Relaxed structures: MgZnSe2

In MgZnSe2, every Mg atom was replaced by Be or Ca. Each began in the structure of MgZnSe2, and the atoms and the lattice relaxed within its symmetry.

MgZnSe2 (R-3m), relaxed in SG4 (VASP):
{"group": "R-3m", "cell": {"a": 3.784, "c": 18.541}, "sites": [["Mg", "3b", 0, 0, 0.5], ["Se", "6c", 0, 0, 0.2536], ["Zn", "3a", 0, 0, 0]]}

MgZnSe2 (R-3m), relaxed in LDA (VASP):
{"group": "R-3m", "cell": {"a": 3.758, "c": 18.434}, "sites": [["Mg", "3b", 0, 0, 0.5], ["Se", "6c", 0, 0, 0.2536], ["Zn", "3a", 0, 0, 0]]}

MgZnSe2 (R-3m), relaxed in r2SCAN+D3(BJ) (our DFT code):
{"group": "R-3m", "cell": {"a": 3.793, "c": 18.565}, "sites": [["Mg", "3b", 0, 0, 0.5], ["Se", "6c", 0, 0, 0.2528], ["Zn", "3a", 0, 0, 0]]}

MgZnSe2 (R-3m), relaxed in HSE06 (our DFT code):
{"group": "R-3m", "cell": {"a": 3.821, "c": 18.704}, "sites": [["Mg", "3b", 0, 0, 0.5], ["Se", "6c", 0, 0, 0.2526], ["Zn", "3a", 0, 0, 0]]}

MgZnSe2 (R-3m), relaxed in HISS (our DFT code):
{"group": "R-3m", "cell": {"a": 3.811, "c": 18.656}, "sites": [["Mg", "3b", 0, 0, 0.5], ["Se", "6c", 0, 0, 0.2528], ["Zn", "3a", 0, 0, 0]]}

MgZnSe2 (R-3m), relaxed in WC (SIESTA):
{"group": "R-3m", "cell": {"a": 3.831, "c": 18.77}, "sites": [["Mg", "3b", 0, 0, 0.5], ["Se", "6c", 0, 0, 0.2534], ["Zn", "3a", 0, 0, 0]]}

BeZnSe2 (R-3m), unstable to distortion according to a learned potential, relaxed in r2SCAN (our DFT code):
{"group": "R-3m", "cell": {"a": 3.611, "c": 17.861}, "sites": [["Be", "3b", 0, 0, 0.5], ["Se", "6c", 0, 0, 0.2431], ["Zn", "3a", 0, 0, 0]]}

BeZnSe2 (R-3m), unstable to distortion according to a learned potential, relaxed in PBEsol (our DFT code):
{"group": "R-3m", "cell": {"a": 3.574, "c": 17.729}, "sites": [["Be", "3b", 0, 0, 0.5], ["Se", "6c", 0, 0, 0.2424], ["Zn", "3a", 0, 0, 0]]}

BeZnSe2 (R-3m), unstable to distortion according to a learned potential, relaxed in SG4 (VASP):
{"group": "R-3m", "cell": {"a": 3.563, "c": 17.705}, "sites": [["Be", "3b", 0, 0, 0.5], ["Se", "6c", 0, 0, 0.2421], ["Zn", "3a", 0, 0, 0]]}

BeZnSe2 (R-3m), unstable to distortion according to a learned potential, relaxed in LDA (VASP):
{"group": "R-3m", "cell": {"a": 3.55, "c": 17.594}, "sites": [["Be", "3b", 0, 0, 0.5], ["Se", "6c", 0, 0, 0.2426], ["Zn", "3a", 0, 0, 0]]}

BeZnSe2 (R-3m), unstable to distortion according to a learned potential, relaxed in r2SCAN+D3(BJ) (our DFT code):
{"group": "R-3m", "cell": {"a": 3.586, "c": 17.75}, "sites": [["Be", "3b", 0, 0, 0.5], ["Se", "6c", 0, 0, 0.243], ["Zn", "3a", 0, 0, 0]]}

BeZnSe2 (R-3m), unstable to distortion according to a learned potential, relaxed in HSE06 (our DFT code):
{"group": "R-3m", "cell": {"a": 3.602, "c": 17.867}, "sites": [["Be", "3b", 0, 0, 0.5], ["Se", "6c", 0, 0, 0.2422], ["Zn", "3a", 0, 0, 0]]}

BeZnSe2 (R-3m), unstable to distortion according to a learned potential, relaxed in HISS (our DFT code):
{"group": "R-3m", "cell": {"a": 3.597, "c": 17.816}, "sites": [["Be", "3b", 0, 0, 0.5], ["Se", "6c", 0, 0, 0.2427], ["Zn", "3a", 0, 0, 0]]}

CaZnSe2 (R-3m), relaxed in PBEsol (our DFT code):
{"group": "R-3m", "cell": {"a": 3.948, "c": 19.255}, "sites": [["Ca", "3b", 0, 0, 0.5], ["Se", "6c", 0, 0, 0.26], ["Zn", "3a", 0, 0, 0]]}

CaZnSe2 (R-3m), relaxed in SG4 (VASP):
{"group": "R-3m", "cell": {"a": 3.945, "c": 19.249}, "sites": [["Ca", "3b", 0, 0, 0.5], ["Se", "6c", 0, 0, 0.2603], ["Zn", "3a", 0, 0, 0]]}

CaZnSe2 (R-3m), relaxed in LDA (VASP):
{"group": "R-3m", "cell": {"a": 3.907, "c": 19.056}, "sites": [["Ca", "3b", 0, 0, 0.5], ["Se", "6c", 0, 0, 0.2598], ["Zn", "3a", 0, 0, 0]]}

CaZnSe2 (R-3m), relaxed in r2SCAN+D3(BJ) (our DFT code):
{"group": "R-3m", "cell": {"a": 3.958, "c": 19.333}, "sites": [["Ca", "3b", 0, 0, 0.5], ["Se", "6c", 0, 0, 0.2595], ["Zn", "3a", 0, 0, 0]]}

CaZnSe2 (R-3m), relaxed in HSE06 (our DFT code):
{"group": "R-3m", "cell": {"a": 3.993, "c": 19.484}, "sites": [["Ca", "3b", 0, 0, 0.5], ["Se", "6c", 0, 0, 0.2596], ["Zn", "3a", 0, 0, 0]]}

CaZnSe2 (R-3m), relaxed in HISS (our DFT code):
{"group": "R-3m", "cell": {"a": 3.981, "c": 19.451}, "sites": [["Ca", "3b", 0, 0, 0.5], ["Se", "6c", 0, 0, 0.2597], ["Zn", "3a", 0, 0, 0]]}

CaZnSe2 (R-3m), relaxed in WC (SIESTA):
{"group": "R-3m", "cell": {"a": 3.977, "c": 19.282}, "sites": [["Ca", "3b", 0, 0, 0.5], ["Se", "6c", 0, 0, 0.2591], ["Zn", "3a", 0, 0, 0]]}
